Relaxed structures: Ga2AlPSb2

One point defect at a time was put into Ga2AlPSb2: Al vacancy; Sb vacancy (next to 3 Al and 1 Ga); Sb vacancy (next to 4 Ga). The perfect cell has 24 atoms. Its lattice was held, and the atoms relaxed.

A neutral Al vacancy in Ga2AlPSb2 (P3m1), 24-atom cell, relaxed in PBE (VASP):
{"group": "P3m1", "cell": {"a": 8.489, "c": 10.377}, "sites": [["Al", "3d", 0.3284, 0.1642, 0.6846], ["Ga", "1a", 0, 0, 0.9819], ["Ga", "1c", "2/3", "1/3", 0.3311], ["Ga", "3d", 0.0109, 0.5055, 0.975], ["Ga", "3d", 0.1677, 0.3355, 0.3428], ["P", "1b", "1/3", "2/3", 0.8965], ["P", "3d", 0.3335, 0.1668, 0.915], ["Sb", "1a", 0, 0, 0.2459], ["Sb", "1c", "2/3", "1/3", 0.5903], ["Sb", "3d", 0.0036, 0.5018, 0.2384], ["Sb", "3d", 0.1851, 0.3703, 0.6002]]}

A neutral Sb vacancy (next to 3 Al and 1 Ga) in Ga2AlPSb2 (P3m1), 24-atom cell, relaxed in PBE (VASP):
{"group": "P3m1", "cell": {"a": 8.489, "c": 10.377}, "sites": [["Al", "1c", "2/3", "1/3", 0.6939], ["Al", "3d", 0.171, 0.3419, 0.6792], ["Ga", "1a", 0, 0, 0.416], ["Ga", "1b", "1/3", "2/3", 0.9775], ["Ga", "3d", 0.3287, 0.1644, 0.9854], ["Ga", "3d", 0.5055, 0.011, 0.3177], ["P", "1c", "2/3", "1/3", 0.9235], ["P", "3d", 0.1643, 0.3287, 0.9082], ["Sb", "1b", "1/3", "2/3", 0.2409], ["Sb", "3d", 0.3042, 0.1521, 0.2481], ["Sb", "3d", 0.5043, 0.0086, 0.5803]]}

A neutral Sb vacancy (next to 4 Ga) in Ga2AlPSb2 (P3m1), 24-atom cell, relaxed in PBE (VASP):
{"group": "P3m1", "cell": {"a": 8.489, "c": 10.377}, "sites": [["Al", "1b", "1/3", "2/3", 0.6817], ["Al", "3d", 0.3326, 0.1663, 0.6894], ["Ga", "1a", 0, 0, 0.9438], ["Ga", "1c", "2/3", "1/3", 0.3256], ["Ga", "3d", 0.0077, 0.5039, 0.9923], ["Ga", "3d", 0.1391, 0.2782, 0.3265], ["P", "1b", "1/3", "2/3", 0.9134], ["P", "3d", 0.3348, 0.1674, 0.9209], ["Sb", "1c", "2/3", "1/3", 0.5904], ["Sb", "3d", 0.0104, 0.5052, 0.2509], ["Sb", "3d", 0.165, 0.3301, 0.5881]]}
